Relaxed structures: CoCu

Films of CoCu with (11-20) faces were cut to different thicknesses. Each has the bulk's composition, and bare surfaces. The in-plane lattice was held at the bulk's, and all atoms relaxed.

The (11-20) surface of CoCu (P-6m2), 8.6 Å film, spin-polarized, relaxed in PBEsol (GPAW):
14
Lattice="4.1838 0 0 0 4.2624 0 0 0 20.3623" pbc="T T F"
Cu 2.092 0.725 6.475
Co 0 2.062 6.677
Cu 2.092 2.876 7.642
Co 0 4.245 7.701
Cu 2.092 0.728 8.936
Co 0 2.139 8.965
Co 0 0.004 10.181
Cu 2.092 2.861 10.181
Cu 2.092 0.728 11.426
Co 0 2.139 11.398
Cu 2.092 2.876 12.721
Co 0 4.245 12.662
Co 0 2.062 13.685
Cu 2.092 0.725 13.887
